Relaxed structures: HfTaV2S8

Sheets with different numbers of (100) layers were taken from layered HfTaV2S8, stacked as in the bulk. Indices refer to the conventional cell of the ordered crystal (P2/m). Each sheet stands free in vacuum, and its atoms and in-plane lattice relaxed.

HfTaV2S8 (P2/m), spin-polarized, relaxed in r2SCAN+D3(BJ) (VASP):
{"group": "P2/m", "cell": {"a": 5.756, "b": 3.411, "c": 11.849, "beta": 90.19}, "sites": [["Hf", "1c", 0, 0, 0.5], ["S", "2m", 0.244, 0, 0.3241], ["S", "2m", 0.2443, 0, 0.833], ["S", "2n", 0.2528, 0.5, 0.0832], ["S", "2n", 0.2558, 0.5, 0.5909], ["Ta", "1a", 0, 0, 0], ["V", "2n", 0.0006, 0.5, 0.751]]}

HfTaV2S8 (P2/m), spin-polarized, relaxed in rev-vdW-DF2 (VASP):
{"group": "P2/m", "cell": {"a": 5.733, "b": 3.371, "c": 11.689, "beta": 90.01}, "sites": [["Hf", "1c", 0, 0, 0.5], ["S", "2m", 0.2483, 0, 0.3223], ["S", "2m", 0.2526, 0, 0.832], ["S", "2n", 0.2605, 0.5, 0.0848], ["S", "2n", 0.262, 0.5, 0.5927], ["Ta", "1a", 0, 0, 0], ["V", "2n", 0.0016, 0.5, 0.7543]]}

A sheet of HfTaV2S8 (P2/m), 1 layer, spin-polarized, relaxed in r2SCAN+D3(BJ) (VASP):
12
Lattice="11.86 0 0 0 3.4219 0 0 0 16.0021" pbc="T T F"
S 0.977 1.711 6.544
S 7.003 1.711 6.528
S 3.845 0 6.585
S 9.87 0 6.604
Ta 0 0 8.001
Hf 5.93 0 8.001
V 2.959 1.711 7.995
V 8.901 1.711 8.007
S 1.99 0 9.398
S 8.015 0 9.417
S 4.857 1.711 9.474
S 10.883 1.711 9.458

A sheet of HfTaV2S8 (P2/m), 1 layer, spin-polarized, relaxed in rev-vdW-DF2 (VASP):
12
Lattice="11.7048 0 0 0 3.374 0 0 0 16.0021" pbc="T T F"
S 0.99 1.687 6.511
S 6.937 1.687 6.503
S 3.777 0 6.571
S 9.736 0 6.56
Ta 0 0 8.001
Hf 5.852 0 8.001
V 2.881 1.687 8.004
V 8.824 1.687 7.998
S 1.968 0 9.443
S 7.928 0 9.432
S 4.768 1.687 9.499
S 10.715 1.687 9.491

A sheet of HfTaV2S8 (P2/m), 2 layers, spin-polarized, relaxed in r2SCAN+D3(BJ) (VASP):
24
Lattice="11.8532 0 0 0 3.4162 0 0 0 21.734" pbc="T T F"
S 0.976 1.708 6.528
S 7.005 1.708 6.494
S 3.83 0 6.562
S 9.866 0 6.575
Hf 5.923 0 7.956
Ta 11.839 0 7.978
V 2.955 1.708 7.989
V 8.899 1.708 7.993
S 1.985 0 9.379
S 8.003 0 9.385
S 4.859 1.708 9.44
S 10.871 1.708 9.441
S 3.851 0 12.349
S 0.982 1.708 12.293
S 6.994 1.708 12.294
S 9.868 0 12.355
V 2.954 1.708 13.741
V 8.899 1.708 13.745
Ta 0.014 0 13.756
Hf 5.93 0 13.778
S 1.988 0 15.159
S 8.024 0 15.172
S 4.849 1.708 15.24
S 10.878 1.708 15.206

A sheet of HfTaV2S8 (P2/m), 2 layers, spin-polarized, relaxed in rev-vdW-DF2 (VASP):
24
Lattice="11.6885 0 0 0 3.3712 0 0 0 21.734" pbc="T T F"
S 0.989 1.686 6.512
S 6.936 1.686 6.484
S 3.757 0 6.564
S 9.724 0 6.551
Hf 5.843 0 7.969
Ta 11.683 0 7.999
V 2.879 1.686 8.019
V 8.821 1.686 8.003
S 1.966 0 9.446
S 7.91 0 9.418
S 4.77 1.686 9.486
S 10.697 1.686 9.496
S 0.991 1.686 12.238
S 6.919 1.686 12.248
S 3.779 0 12.316
S 9.722 0 12.288
Ta 0.005 0 13.735
V 2.867 1.686 13.731
V 8.809 1.686 13.715
Hf 5.846 0 13.765
S 1.964 0 15.183
S 7.931 0 15.17
S 10.7 1.686 15.222
S 4.752 1.686 15.251
